Relaxed structures: Hg7SeSTe5

In Hg7SeSTe5, every Hg atom was replaced by Mg, Zn or Cd. Each began in the structure of Hg7SeSTe5, and the atoms and the lattice relaxed within its symmetry.

Hg7SeSTe5 (Cm), relaxed in WC (SIESTA):
{"group": "Cm", "cell": {"a": 19.313, "b": 4.48, "c": 10.944, "beta": 111.53}, "sites": [["Hg", "2a", 0.0047, 0, 0.9989], ["Hg", "2a", 0.0682, 0.5, 0.7003], ["Hg", "2a", 0.1484, 0, 0.4193], ["Hg", "2a", 0.2259, 0.5, 0.1485], ["Hg", "2a", 0.2841, 0, 0.884], ["Hg", "2a", 0.3472, 0.5, 0.5744], ["Hg", "2a", 0.42, 0, 0.275], ["S", "2a", 0.2851, 0, 0.1161], ["Se", "2a", 0.214, 0.5, 0.3839], ["Te", "2a", 0.08, 0.5, 0.9627], ["Te", "2a", 0.1469, 0, 0.6738], ["Te", "2a", 0.3556, 0.5, 0.833], ["Te", "2a", 0.4209, 0, 0.5311], ["Te", "2a", 0.4989, 0.5, 0.249]]}

Mg7SeSTe5 (Cm), relaxed in LDA (VASP):
{"group": "Cm", "cell": {"a": 18.946, "b": 4.386, "c": 10.708, "beta": 111.31}, "sites": [["Mg", "2a", 0.0051, 0, 0.999], ["Mg", "2a", 0.0691, 0.5, 0.7004], ["Mg", "2a", 0.1501, 0, 0.4146], ["Mg", "2a", 0.2297, 0.5, 0.1521], ["Mg", "2a", 0.2836, 0, 0.8889], ["Mg", "2a", 0.3425, 0.5, 0.5695], ["Mg", "2a", 0.4169, 0, 0.2731], ["S", "2a", 0.2849, 0, 0.1187], ["Se", "2a", 0.2129, 0.5, 0.3797], ["Te", "2a", 0.0834, 0.5, 0.9655], ["Te", "2a", 0.1482, 0, 0.6709], ["Te", "2a", 0.3551, 0.5, 0.8348], ["Te", "2a", 0.4195, 0, 0.5322], ["Te", "2a", 0.4987, 0.5, 0.2506]]}

Mg7SeSTe5 (Cm), relaxed in WC (SIESTA):
{"group": "Cm", "cell": {"a": 19.214, "b": 4.442, "c": 10.846, "beta": 111.35}, "sites": [["Mg", "2a", 0.0051, 0, 0.9987], ["Mg", "2a", 0.0689, 0.5, 0.7003], ["Mg", "2a", 0.1495, 0, 0.4153], ["Mg", "2a", 0.2291, 0.5, 0.1522], ["Mg", "2a", 0.2838, 0, 0.8877], ["Mg", "2a", 0.3433, 0.5, 0.5702], ["Mg", "2a", 0.4176, 0, 0.2733], ["S", "2a", 0.2851, 0, 0.1184], ["Se", "2a", 0.2131, 0.5, 0.3808], ["Te", "2a", 0.083, 0.5, 0.9652], ["Te", "2a", 0.148, 0, 0.6715], ["Te", "2a", 0.3553, 0.5, 0.8347], ["Te", "2a", 0.4196, 0, 0.5317], ["Te", "2a", 0.4987, 0.5, 0.25]]}

Zn7SeSTe5 (Cm), relaxed in LDA (VASP):
{"group": "Cm", "cell": {"a": 17.945, "b": 4.143, "c": 10.108, "beta": 111.74}, "sites": [["S", "2a", 0.2854, 0, 0.1164], ["Se", "2a", 0.2135, 0.5, 0.382], ["Te", "2a", 0.0802, 0.5, 0.9646], ["Te", "2a", 0.1472, 0, 0.6746], ["Te", "2a", 0.3554, 0.5, 0.832], ["Te", "2a", 0.4209, 0, 0.5317], ["Te", "2a", 0.4986, 0.5, 0.2497], ["Zn", "2a", 0.0043, 0, 0.9992], ["Zn", "2a", 0.0692, 0.5, 0.7024], ["Zn", "2a", 0.1493, 0, 0.4189], ["Zn", "2a", 0.227, 0.5, 0.1493], ["Zn", "2a", 0.2856, 0, 0.8871], ["Zn", "2a", 0.3456, 0.5, 0.569], ["Zn", "2a", 0.4179, 0, 0.2731]]}

Zn7SeSTe5 (Cm), relaxed in WC (SIESTA):
{"group": "Cm", "cell": {"a": 18.056, "b": 4.187, "c": 10.203, "beta": 111.56}, "sites": [["S", "2a", 0.2851, 0, 0.1168], ["Se", "2a", 0.2129, 0.5, 0.3802], ["Te", "2a", 0.0812, 0.5, 0.9647], ["Te", "2a", 0.1475, 0, 0.6737], ["Te", "2a", 0.3557, 0.5, 0.8334], ["Te", "2a", 0.4201, 0, 0.5316], ["Te", "2a", 0.4985, 0.5, 0.2504], ["Zn", "2a", 0.0051, 0, 0.0001], ["Zn", "2a", 0.0688, 0.5, 0.7011], ["Zn", "2a", 0.1498, 0, 0.4182], ["Zn", "2a", 0.2289, 0.5, 0.1493], ["Zn", "2a", 0.2852, 0, 0.8888], ["Zn", "2a", 0.3441, 0.5, 0.5695], ["Zn", "2a", 0.417, 0, 0.2721]]}

Cd7SeSTe5 (Cm), relaxed in LDA (VASP):
{"group": "Cm", "cell": {"a": 19.241, "b": 4.442, "c": 10.85, "beta": 111.73}, "sites": [["Cd", "2a", 0.0045, 0, 0.999], ["Cd", "2a", 0.0688, 0.5, 0.7015], ["Cd", "2a", 0.1489, 0, 0.4189], ["Cd", "2a", 0.2265, 0.5, 0.149], ["Cd", "2a", 0.285, 0, 0.885], ["Cd", "2a", 0.3459, 0.5, 0.5711], ["Cd", "2a", 0.4193, 0, 0.2748], ["S", "2a", 0.2849, 0, 0.1167], ["Se", "2a", 0.2133, 0.5, 0.3822], ["Te", "2a", 0.0804, 0.5, 0.964], ["Te", "2a", 0.1472, 0, 0.6739], ["Te", "2a", 0.3555, 0.5, 0.8324], ["Te", "2a", 0.4208, 0, 0.5317], ["Te", "2a", 0.499, 0.5, 0.2497]]}

Cd7SeSTe5 (Cm), relaxed in WC (SIESTA):
{"group": "Cm", "cell": {"a": 19.319, "b": 4.474, "c": 10.92, "beta": 111.52}, "sites": [["Cd", "2a", 0.0056, 0, 0.9995], ["Cd", "2a", 0.0683, 0.5, 0.6986], ["Cd", "2a", 0.1493, 0, 0.418], ["Cd", "2a", 0.2276, 0.5, 0.1495], ["Cd", "2a", 0.2847, 0, 0.8874], ["Cd", "2a", 0.3444, 0.5, 0.5719], ["Cd", "2a", 0.4186, 0, 0.274], ["S", "2a", 0.2847, 0, 0.1178], ["Se", "2a", 0.2129, 0.5, 0.3812], ["Te", "2a", 0.0815, 0.5, 0.9629], ["Te", "2a", 0.1479, 0, 0.6735], ["Te", "2a", 0.3558, 0.5, 0.8344], ["Te", "2a", 0.4198, 0, 0.5313], ["Te", "2a", 0.4989, 0.5, 0.25]]}

Cd7SeSTe5 (Cm), held on the lattice of Hg7SeSTe5, relaxed in r2SCAN (VASP):
{"group": "Cm", "cell": {"a": 19.695, "b": 4.56, "c": 11.137, "beta": 111.71}, "sites": [["Cd", "2a", 0.0043, 0, 0.9992], ["Cd", "2a", 0.0692, 0.5, 0.7024], ["Cd", "2a", 0.1489, 0, 0.4191], ["Cd", "2a", 0.2263, 0.5, 0.1496], ["Cd", "2a", 0.2851, 0, 0.8846], ["Cd", "2a", 0.3463, 0.5, 0.5706], ["Cd", "2a", 0.4193, 0, 0.2748], ["S", "2a", 0.285, 0, 0.116], ["Se", "2a", 0.2135, 0.5, 0.3827], ["Te", "2a", 0.0801, 0.5, 0.9644], ["Te", "2a", 0.1469, 0, 0.6738], ["Te", "2a", 0.3554, 0.5, 0.8318], ["Te", "2a", 0.4211, 0, 0.5317], ["Te", "2a", 0.4988, 0.5, 0.2493]]}

Cd7SeSTe5 (Cm), held on the lattice of Hg7SeSTe5, relaxed in LDA (VASP):
{"group": "Cm", "cell": {"a": 19.335, "b": 4.476, "c": 10.93, "beta": 111.72}, "sites": [["Cd", "2a", 0.0042, 0, 0.9991], ["Cd", "2a", 0.0692, 0.5, 0.7025], ["Cd", "2a", 0.1489, 0, 0.4194], ["Cd", "2a", 0.2262, 0.5, 0.1492], ["Cd", "2a", 0.2852, 0, 0.8847], ["Cd", "2a", 0.3464, 0.5, 0.5706], ["Cd", "2a", 0.4193, 0, 0.2747], ["S", "2a", 0.2849, 0, 0.1161], ["Se", "2a", 0.2134, 0.5, 0.3826], ["Te", "2a", 0.08, 0.5, 0.9643], ["Te", "2a", 0.147, 0, 0.6742], ["Te", "2a", 0.3554, 0.5, 0.8316], ["Te", "2a", 0.4212, 0, 0.5316], ["Te", "2a", 0.4988, 0.5, 0.2494]]}

Cd7SeSTe5 (Cm), held on the lattice of Hg7SeSTe5, relaxed in WC (SIESTA):
{"group": "Cm", "cell": {"a": 19.314, "b": 4.48, "c": 10.944, "beta": 111.53}, "sites": [["Cd", "2a", 0.0054, 0, 0.9994], ["Cd", "2a", 0.0685, 0.5, 0.6991], ["Cd", "2a", 0.1494, 0, 0.4182], ["Cd", "2a", 0.2276, 0.5, 0.1495], ["Cd", "2a", 0.2848, 0, 0.8876], ["Cd", "2a", 0.3444, 0.5, 0.5719], ["Cd", "2a", 0.4187, 0, 0.2743], ["S", "2a", 0.2847, 0, 0.1177], ["Se", "2a", 0.2129, 0.5, 0.381], ["Te", "2a", 0.0814, 0.5, 0.9629], ["Te", "2a", 0.148, 0, 0.6734], ["Te", "2a", 0.3556, 0.5, 0.8339], ["Te", "2a", 0.4198, 0, 0.5314], ["Te", "2a", 0.4989, 0.5, 0.2498]]}
